Relaxed structures: Cd3Hg3S2Se4

In Cd3Hg3S2Se4, every Hg atom was replaced by Mg or Zn. Each began in the structure of Cd3Hg3S2Se4, and the atoms and the lattice relaxed within its symmetry.

Cd3Hg3S2Se4 (P3m1), relaxed in PBEsol (our DFT code):
{"group": "P3m1", "cell": {"a": 4.26, "c": 20.86}, "sites": [["Cd", "1b", "1/3", "2/3", 0.0072], ["Cd", "1b", "1/3", "2/3", 0.3358], ["Cd", "1c", "2/3", "1/3", 0.4915], ["Hg", "1b", "1/3", "2/3", 0.664], ["Hg", "1c", "2/3", "1/3", 0.1647], ["Hg", "1c", "2/3", "1/3", 0.8368], ["S", "1b", "1/3", "2/3", 0.1285], ["S", "1b", "1/3", "2/3", 0.4572], ["Se", "1b", "1/3", "2/3", 0.791], ["Se", "1c", "2/3", "1/3", 0.2925], ["Se", "1c", "2/3", "1/3", 0.6188], ["Se", "1c", "2/3", "1/3", 0.9637]]}

Cd3Hg3S2Se4 (P3m1), relaxed in MS-B86bl (VASP):
{"group": "P3m1", "cell": {"a": 4.326, "c": 21.176}, "sites": [["Cd", "1b", "1/3", "2/3", 0.0063], ["Cd", "1b", "1/3", "2/3", 0.3356], ["Cd", "1c", "2/3", "1/3", 0.4927], ["Hg", "1b", "1/3", "2/3", 0.6643], ["Hg", "1c", "2/3", "1/3", 0.1651], ["Hg", "1c", "2/3", "1/3", 0.8361], ["S", "1b", "1/3", "2/3", 0.1279], ["S", "1b", "1/3", "2/3", 0.4574], ["Se", "1b", "1/3", "2/3", 0.7911], ["Se", "1c", "2/3", "1/3", 0.2923], ["Se", "1c", "2/3", "1/3", 0.6202], ["Se", "1c", "2/3", "1/3", 0.9627]]}

Cd3Hg3S2Se4 (P3m1), relaxed in LDA (CP2K):
{"group": "P3m1", "cell": {"a": 4.226, "c": 20.756}, "sites": [["Cd", "1b", "1/3", "2/3", 0.007], ["Cd", "1b", "1/3", "2/3", 0.3356], ["Cd", "1c", "2/3", "1/3", 0.4924], ["Hg", "1b", "1/3", "2/3", 0.6644], ["Hg", "1c", "2/3", "1/3", 0.1648], ["Hg", "1c", "2/3", "1/3", 0.8367], ["S", "1b", "1/3", "2/3", 0.1284], ["S", "1b", "1/3", "2/3", 0.4572], ["Se", "1b", "1/3", "2/3", 0.7909], ["Se", "1c", "2/3", "1/3", 0.292], ["Se", "1c", "2/3", "1/3", 0.6192], ["Se", "1c", "2/3", "1/3", 0.9631]]}

Cd3Mg3S2Se4 (P3m1), relaxed in PBEsol (our DFT code):
{"group": "P3m1", "cell": {"a": 4.196, "c": 20.424}, "sites": [["Cd", "1b", "1/3", "2/3", 0.0068], ["Cd", "1b", "1/3", "2/3", 0.3348], ["Cd", "1c", "2/3", "1/3", 0.4963], ["Mg", "1b", "1/3", "2/3", 0.666], ["Mg", "1c", "2/3", "1/3", 0.1614], ["Mg", "1c", "2/3", "1/3", 0.8329], ["S", "1b", "1/3", "2/3", 0.1302], ["S", "1b", "1/3", "2/3", 0.4585], ["Se", "1b", "1/3", "2/3", 0.7922], ["Se", "1c", "2/3", "1/3", 0.2877], ["Se", "1c", "2/3", "1/3", 0.6256], ["Se", "1c", "2/3", "1/3", 0.9593]]}

Cd3Zn3S2Se4 (P3m1), relaxed in PBEsol (our DFT code):
{"group": "P3m1", "cell": {"a": 4.06, "c": 20.21}, "sites": [["Cd", "1b", "1/3", "2/3", 0.005], ["Cd", "1b", "1/3", "2/3", 0.3346], ["Cd", "1c", "2/3", "1/3", 0.5029], ["S", "1b", "1/3", "2/3", 0.1293], ["S", "1b", "1/3", "2/3", 0.4584], ["Se", "1b", "1/3", "2/3", 0.7927], ["Se", "1c", "2/3", "1/3", 0.2813], ["Se", "1c", "2/3", "1/3", 0.6329], ["Se", "1c", "2/3", "1/3", 0.9514], ["Zn", "1b", "1/3", "2/3", 0.6717], ["Zn", "1c", "2/3", "1/3", 0.1606], ["Zn", "1c", "2/3", "1/3", 0.8309]]}

Cd3Zn3S2Se4 (P3m1), relaxed in MS-B86bl (VASP):
{"group": "P3m1", "cell": {"a": 4.121, "c": 20.503}, "sites": [["Cd", "1b", "1/3", "2/3", 0.0043], ["Cd", "1b", "1/3", "2/3", 0.3335], ["Cd", "1c", "2/3", "1/3", 0.5027], ["S", "1b", "1/3", "2/3", 0.1287], ["S", "1b", "1/3", "2/3", 0.4577], ["Se", "1b", "1/3", "2/3", 0.7932], ["Se", "1c", "2/3", "1/3", 0.2812], ["Se", "1c", "2/3", "1/3", 0.633], ["Se", "1c", "2/3", "1/3", 0.9517], ["Zn", "1b", "1/3", "2/3", 0.6725], ["Zn", "1c", "2/3", "1/3", 0.1612], ["Zn", "1c", "2/3", "1/3", 0.832]]}

Cd3Zn3S2Se4 (P3m1), relaxed in LDA (CP2K):
{"group": "P3m1", "cell": {"a": 4.026, "c": 20.106}, "sites": [["Cd", "1b", "1/3", "2/3", 0.0049], ["Cd", "1b", "1/3", "2/3", 0.3343], ["Cd", "1c", "2/3", "1/3", 0.5037], ["S", "1b", "1/3", "2/3", 0.1295], ["S", "1b", "1/3", "2/3", 0.4583], ["Se", "1b", "1/3", "2/3", 0.7927], ["Se", "1c", "2/3", "1/3", 0.2807], ["Se", "1c", "2/3", "1/3", 0.6334], ["Se", "1c", "2/3", "1/3", 0.9509], ["Zn", "1b", "1/3", "2/3", 0.6719], ["Zn", "1c", "2/3", "1/3", 0.1604], ["Zn", "1c", "2/3", "1/3", 0.8309]]}
